Crystal record: V2WCo9 (R3m)

The starting structure is Materials Project mp-1216765.

VASP relaxed the atoms and the lattice in PBE, with PBE PAW potentials (V_pv, Co, W_sv), a 520 eV cutoff, Gaussian smearing of 0.1 eV and 7×7×7 k-points along the computed cell's own vectors. The spins are collinear and spin–orbit coupling is left out, so no moment has an orbital part. An atom's moment is the part within a sphere round it, so the atoms' moments needn't add up to the cell's. In a test, a search of spin orders like the one below ended with antiparallel spins for three in four known antiferromagnets, and with parallel ones for seven in eight ferromagnets.

Computing times, on virtual CPUs of a shared Intel Xeon server
Method | k-points | Work | Runs | Total CPU time
PBE (VASP) | 7×7×7 | 1 cell of 12 atoms, relaxed | 6 | 23 h
A total includes any relaxation, mostly from another method's geometry, and further runs for band edges, spin states, other properties or references, whose cells and meshes can differ.

The PBE formation energy is against the pure elements, each relaxed by the same method, and has no fitted corrections. In a test on known compounds, such values lay typically 0.05 eV per atom from measured enthalpies, and over 0.18 in one case of ten. It doesn't show whether the crystal is stable against other compounds.

Net spin moment of the 12-atom cell: PBE gives 0.01 μB
Formation energy: PBE gives −0.140 eV/atom
Volume: PBE gives 11.08 Å³ per atom

In PBE the state given has no atom with a moment of 0.1 μB or more, and no gap or one of under 0.1 eV. Its spins started with sizes of 2.5 μB on V and 2.5 μB on Co. The crystal was first relaxed from a start with parallel spins, and two other patterns of signs were then tried at that geometry. The first state is the one given. The nearest other had antiparallel spins that cancel, and lay within 1 meV per atom of Co or V of it, above or below. So small a difference leaves the true order open. The relaxation kept the symmetry of the atoms and their starting spins. Any distortions of under 0.02 Å were then averaged out.

The crystal is trigonal, R3m (No. 160, hexagonal axes), with a = 5.022 Å, c = 18.262 Å. These and the sites are of the conventional cell, and the computed one has 12 atoms.

Element | Site | Position | Spin moment in PBE (μB)
V | 3a | 0, 0, 0.2180 | 0.00
V | 3a | 0, 0, 0.0002 | 0.00
Co | 9b | 0.0106, 0.5053, 0.2238 | 0.00
Co | 9b | 0.1710, 0.3420, 0.1107 | 0.00
Co | 9b | 0.1650, 0.3300, 0.3325 | 0.00
W | 3a | 0, 0, 0.7806 | 0.00